Relaxed structures: InGa3Al2N6

In InGa3Al2N6, every Ga atom was replaced by B, Sc or Y. Each began in the structure of InGa3Al2N6, and the atoms and the lattice relaxed within its symmetry.

InSc3Al2N6 (P3m1), relaxed in PBEsol (VASP):
{"group": "P3m1", "cell": {"a": 3.329, "c": 16.484}, "sites": [["Al", "1a", 0, 0, 0.1601], ["Al", "1b", "1/3", "2/3", 0.0104], ["In", "1a", 0, 0, 0.6725], ["N", "1a", 0, 0, 0.2747], ["N", "1a", 0, 0, 0.8034], ["N", "1b", "1/3", "2/3", 0.1254], ["N", "1b", "1/3", "2/3", 0.6198], ["N", "1c", "2/3", "1/3", 0.4477], ["N", "1c", "2/3", "1/3", 0.9755], ["Sc", "1b", "1/3", "2/3", 0.4934], ["Sc", "1c", "2/3", "1/3", 0.3201], ["Sc", "1c", "2/3", "1/3", 0.8471]]}

InY3Al2N6 (P3m1), relaxed in PBEsol (VASP):
{"group": "P3m1", "cell": {"a": 3.461, "c": 17.273}, "sites": [["Al", "1a", 0, 0, 0.1553], ["Al", "1b", "1/3", "2/3", 0.0145], ["In", "1a", 0, 0, 0.675], ["N", "1a", 0, 0, 0.264], ["N", "1a", 0, 0, 0.7994], ["N", "1b", "1/3", "2/3", 0.1239], ["N", "1b", "1/3", "2/3", 0.6285], ["N", "1c", "2/3", "1/3", 0.446], ["N", "1c", "2/3", "1/3", 0.9822], ["Y", "1b", "1/3", "2/3", 0.4976], ["Y", "1c", "2/3", "1/3", 0.3146], ["Y", "1c", "2/3", "1/3", 0.849]]}

InSc3Al2N6 (P3m1), held on the lattice of InGa3Al2N6, relaxed in PBEsol (VASP):
{"group": "P3m1", "cell": {"a": 3.204, "c": 15.821}, "sites": [["Al", "1a", 0, 0, 0.1587], ["Al", "1b", "1/3", "2/3", 0.0097], ["In", "1a", 0, 0, 0.6735], ["N", "1a", 0, 0, 0.2738], ["N", "1a", 0, 0, 0.8039], ["N", "1b", "1/3", "2/3", 0.1255], ["N", "1b", "1/3", "2/3", 0.6196], ["N", "1c", "2/3", "1/3", 0.4473], ["N", "1c", "2/3", "1/3", 0.9767], ["Sc", "1b", "1/3", "2/3", 0.4932], ["Sc", "1c", "2/3", "1/3", 0.3199], ["Sc", "1c", "2/3", "1/3", 0.8482]]}
